Cubic V4GaTe8 from first principles

This crystal was derived from V4GaS8 (F-43m) by replacing S by Te.

Structure relaxed by r2SCAN in the program VASP. Also run on that structure: LDA (Quantum ESPRESSO). Relaxed separately: PBEsol (VASP) and the machine-learned potential SevenNet-0.

Computing times, on virtual CPUs of a shared Intel Xeon server
Method | k-points | One run
r2SCAN (VASP) | 6×6×6 | not given
r2SCAN (GPAW) | 6×6×6 | 4.6 min on 8 CPUs
PBEsol (VASP) | 6×6×6 | not given
LDA (Quantum ESPRESSO) | 6×6×6 | not given
SCAN (VASP) | 6×6×6 | not given
HSE06 (VASP) | 4×4×4 | not given
SevenNet-0 | n/a | under 1 s on 1 CPU
One run is the wall time to compute the 13-atom cell from scratch, at fixed geometry with those k-points, plus any analysis of its bands, orbitals and charges, which differs between methods.

r2SCAN tends to overstate a metal's moments. The density of states is a broadened average over interpolated bands, and can be 20% or more from the value at the Fermi level itself. Bulk V4GaTe8 was computed with parallel spins. At its relaxed geometry under PBEsol, one antiparallel start ends about 55 meV per magnetic atom higher, and no other order was tried. That test may not hold for r2SCAN, which finds much larger moments.

Formation energy (eV/atom): r2SCAN gives −0.525, PBEsol gives −0.349, SevenNet-0 gives −0.354
Spin moment per atom (μB): r2SCAN gives 0.54, PBEsol gives 0.38, LDA gives 0.46
Volume per atom (Å³): r2SCAN gives 26.69, PBEsol gives 24.35, SevenNet-0 gives 27.45
Bulk modulus (GPa): SevenNet-0 gives 14
Density of states within 0.4 eV of E_F (states/eV per atom): r2SCAN gives 0.41, PBEsol gives 0.47, LDA gives 0.75

It has no band gap in r2SCAN, and the states at the Fermi level are mainly V d.

At 0 K, SevenNet-0 finds no imaginary vibration at the zone centre.

The crystal is cubic, F-43m (No. 216), with a = 11.154 Å. Its sites are Te 16e (0.1368, 0.1368, 0.1368), 16e (0.1295, 0.1295, 0.6295); V 16e (0.1084, 0.1084, 0.3916); Ga 4a (0, 0, 0).